Relaxed structures: CoPt5Zn4

Biaxial strain was applied to CoPt5Zn4 in the (001) plane. Positive strain is tensile. The atoms and the rest of the lattice relaxed, so that the only stress is the imposed one.

CoPt5Zn4 (P4/mmm), spin-polarized, relaxed in r2SCAN:
{"group": "P4/mmm", "cell": {"a": 2.819, "c": 17.624}, "sites": [["Co", "1a", 0, 0, 0], ["Pt", "1d", 0.5, 0.5, 0.5], ["Pt", "2h", 0.5, 0.5, 0.0982], ["Pt", "2h", 0.5, 0.5, 0.2996], ["Zn", "2g", 0, 0, 0.199], ["Zn", "2g", 0, 0, 0.3997]]}

CoPt5Zn4 (P4/mmm), -0.5% biaxial strain in the (001) plane, spin-polarized, relaxed in r2SCAN:
{"group": "P4/mmm", "cell": {"a": 2.805, "c": 17.733}, "sites": [["Co", "1a", 0, 0, 0], ["Pt", "1d", 0.5, 0.5, 0.5], ["Pt", "2h", 0.5, 0.5, 0.0981], ["Pt", "2h", 0.5, 0.5, 0.2995], ["Zn", "2g", 0, 0, 0.1989], ["Zn", "2g", 0, 0, 0.3996]]}

CoPt5Zn4 (P4/mmm), -0.5% biaxial strain in the (001) plane, spin-polarized, relaxed in PBEsol:
{"group": "P4/mmm", "cell": {"a": 2.782, "c": 17.742}, "sites": [["Co", "1a", 0, 0, 0], ["Pt", "1d", 0.5, 0.5, 0.5], ["Pt", "2h", 0.5, 0.5, 0.0967], ["Pt", "2h", 0.5, 0.5, 0.2992], ["Zn", "2g", 0, 0, 0.1982], ["Zn", "2g", 0, 0, 0.3995]]}

CoPt5Zn4 (P4/mmm), +0.5% biaxial strain in the (001) plane, spin-polarized, relaxed in r2SCAN:
{"group": "P4/mmm", "cell": {"a": 2.833, "c": 17.513}, "sites": [["Co", "1a", 0, 0, 0], ["Pt", "1d", 0.5, 0.5, 0.5], ["Pt", "2h", 0.5, 0.5, 0.0983], ["Pt", "2h", 0.5, 0.5, 0.2996], ["Zn", "2g", 0, 0, 0.1991], ["Zn", "2g", 0, 0, 0.3997]]}

CoPt5Zn4 (P4/mmm), +0.5% biaxial strain in the (001) plane, spin-polarized, relaxed in PBEsol:
{"group": "P4/mmm", "cell": {"a": 2.81, "c": 17.503}, "sites": [["Co", "1a", 0, 0, 0], ["Pt", "1d", 0.5, 0.5, 0.5], ["Pt", "2h", 0.5, 0.5, 0.0968], ["Pt", "2h", 0.5, 0.5, 0.2992], ["Zn", "2g", 0, 0, 0.1983], ["Zn", "2g", 0, 0, 0.3995]]}

CoPt5Zn4 (P4/mmm), +1% biaxial strain in the (001) plane, spin-polarized, relaxed in r2SCAN:
{"group": "P4/mmm", "cell": {"a": 2.847, "c": 17.401}, "sites": [["Co", "1a", 0, 0, 0], ["Pt", "1d", 0.5, 0.5, 0.5], ["Pt", "2h", 0.5, 0.5, 0.0983], ["Pt", "2h", 0.5, 0.5, 0.2996], ["Zn", "2g", 0, 0, 0.199], ["Zn", "2g", 0, 0, 0.3997]]}

CoPt5Zn4 (P4/mmm), +1% biaxial strain in the (001) plane, spin-polarized, relaxed in PBEsol:
{"group": "P4/mmm", "cell": {"a": 2.824, "c": 17.384}, "sites": [["Co", "1a", 0, 0, 0], ["Pt", "1d", 0.5, 0.5, 0.5], ["Pt", "2h", 0.5, 0.5, 0.0968], ["Pt", "2h", 0.5, 0.5, 0.2992], ["Zn", "2g", 0, 0, 0.1983], ["Zn", "2g", 0, 0, 0.3995]]}

CoPt5Zn4 (P4/mmm), +1% biaxial strain in the (001) plane, other dimensions held, spin-polarized, relaxed in r2SCAN:
{"group": "P4/mmm", "cell": {"a": 2.847, "c": 17.625}, "sites": [["Co", "1a", 0, 0, 0], ["Pt", "1d", 0.5, 0.5, 0.5], ["Pt", "2h", 0.5, 0.5, 0.0981], ["Pt", "2h", 0.5, 0.5, 0.2996], ["Zn", "2g", 0, 0, 0.199], ["Zn", "2g", 0, 0, 0.3997]]}

CoPt5Zn4 (P4/mmm), +1% biaxial strain in the (001) plane, other dimensions held, spin-polarized, relaxed in PBEsol:
{"group": "P4/mmm", "cell": {"a": 2.824, "c": 17.622}, "sites": [["Co", "1a", 0, 0, 0], ["Pt", "1d", 0.5, 0.5, 0.5], ["Pt", "2h", 0.5, 0.5, 0.0966], ["Pt", "2h", 0.5, 0.5, 0.2992], ["Zn", "2g", 0, 0, 0.1982], ["Zn", "2g", 0, 0, 0.3995]]}
